Relaxed structures: Si

Films of Si with (10-10) faces were cut to different thicknesses. Hydrogen caps every broken bond. The in-plane lattice was held at the bulk's, and all atoms relaxed.

The (10-10) surface of Si (P63/mmc), 6.6 Å film, hydrogen-capped, relaxed in PBEsol (GPAW):
12
Lattice="3.8297 0 0 0 6.3323 0 0 0 20.1877" pbc="T T F"
H 1.915 0.089 6.484
H 1.915 3.077 6.484
Si 1.915 3.569 7.91
Si 1.915 5.929 7.91
Si 0 0.403 8.993
Si 0 2.763 8.993
Si 0 3.569 11.195
Si 0 5.929 11.195
Si 1.915 0.403 12.277
Si 1.915 2.763 12.277
H 1.915 3.255 13.704
H 1.915 6.243 13.704

The (10-10) surface of Si (P63/mmc), 10.0 Å film, hydrogen-capped, relaxed in PBEsol (GPAW):
16
Lattice="3.8297 0 0 0 6.3323 0 0 0 23.5044" pbc="T T F"
H 1.915 0.089 6.484
H 1.915 3.077 6.484
Si 1.915 3.569 7.911
Si 1.915 5.929 7.911
Si 0 0.403 8.995
Si 0 2.763 8.995
Si 0 3.565 11.2
Si 0 5.933 11.2
Si 1.915 0.399 12.304
Si 1.915 2.767 12.304
Si 1.915 3.569 14.51
Si 1.915 5.929 14.51
Si 0 0.403 15.593
Si 0 2.763 15.593
H 0 3.255 17.02
H 0 6.243 17.02

The (10-10) surface of Si (P63/mmc), 13.3 Å film, hydrogen-capped, relaxed in PBEsol (GPAW):
20
Lattice="3.8297 0 0 0 6.3323 0 0 0 26.8211" pbc="T T F"
H 1.915 0.089 6.485
H 1.915 3.077 6.485
Si 1.915 3.569 7.912
Si 1.915 5.929 7.912
Si 0 0.403 8.996
Si 0 2.763 8.996
Si 0 3.565 11.202
Si 0 5.933 11.202
Si 1.915 0.399 12.306
Si 1.915 2.767 12.306
Si 1.915 3.565 14.515
Si 1.915 5.933 14.515
Si 0 0.399 15.619
Si 0 2.767 15.619
Si 0 3.569 17.825
Si 0 5.929 17.825
Si 1.915 0.403 18.909
Si 1.915 2.763 18.909
H 1.915 3.255 20.336
H 1.915 6.243 20.336

The (10-10) surface of Si (P63/mmc), 16.6 Å film, hydrogen-capped, relaxed in PBEsol (GPAW):
24
Lattice="3.8297 0 0 0 6.3323 0 0 0 30.1377" pbc="T T F"
H 1.915 0.089 6.486
H 1.915 3.077 6.486
Si 1.915 3.569 7.913
Si 1.915 5.929 7.913
Si 0 0.403 8.997
Si 0 2.763 8.997
Si 0 3.565 11.203
Si 0 5.933 11.203
Si 1.915 0.399 12.307
Si 1.915 2.767 12.307
Si 1.915 3.565 14.517
Si 1.915 5.933 14.517
Si 0 0.399 15.621
Si 0 2.767 15.621
Si 0 3.565 17.831
Si 0 5.933 17.831
Si 1.915 0.399 18.935
Si 1.915 2.767 18.935
Si 1.915 3.569 21.141
Si 1.915 5.929 21.141
Si 0 0.403 22.225
Si 0 2.763 22.225
H 0 3.255 23.652
H 0 6.243 23.652
